Computed properties of Cd5S4Te (I4/m)

This crystal was derived from Pb5S4Te (I4/m; itself made from PbS by substitution) by replacing Pb by Cd.

The geometry is from PBEsol (GPAW, 550 eV cutoff) under symmetry constraints. Values from the machine-learned potential SevenNet-l3i5 follow a separate relaxation.

Computing times, on virtual CPUs of a shared server
Method | k-points | One run
PBEsol (GPAW) | 6×6×6 | 3.8 min on 2 CPUs
SevenNet-l3i5 | n/a | under 1 s on 1 CPU
One run is the wall time to compute the 10-atom cell from scratch, at fixed geometry with those k-points, plus any analysis of its bands, orbitals and charges, which differs between methods.

A machine-learned potential finds that this structure, once disturbed, distorts and gains at least 16 meV per atom. The density of states is a broadened average over interpolated bands, and can be 20% or more from the value at the Fermi level itself. The orbitals' densities at the program's own Fermi level add up to more than the PBEsol density of states. Two such values in three are over 10% too low, and some by half. The formation energy's elemental references include the S8 molecule.

The crystal is tetragonal (I4/m). Its primitive cell in JSON:
{"lattice_angstrom": [[4.3533, -4.3533, -2.7792], [-4.3533, 4.3533, -2.7792], [4.3533, 4.3533, 2.7792]], "species": ["S", "S", "S", "S", "Te", "Cd", "Cd", "Cd", "Cd", "Cd"], "fractional": [[0.8966, 0.3039, 0.2005], [0.3039, 0.1034, 0.4073], [0.6961, 0.8966, 0.5927], [0.1034, 0.6961, 0.7995], [0.5, 0.5, 0.0], [0.3913, 0.8181, 0.2095], [0.8181, 0.6087, 0.4268], [0.1819, 0.3913, 0.5732], [0.6087, 0.1819, 0.7905], [0.0, 0.0, 0.0]]}

Method | Formation energy (eV/atom) | Volume per atom (Å³) | Bulk modulus (GPa) | Density of states at E_F (states/eV per atom)
PBEsol | −0.460 | 21.07 | n/a | 0.13
SevenNet-l3i5 | −0.444 | 22.57 | 62 | n/a

It has no band gap in PBEsol, and the states at the Fermi level are mainly S p and Te p.

At 0 K, SevenNet-l3i5 finds it unstable, with imaginary vibration at the zone centre (down to 37i cm⁻¹).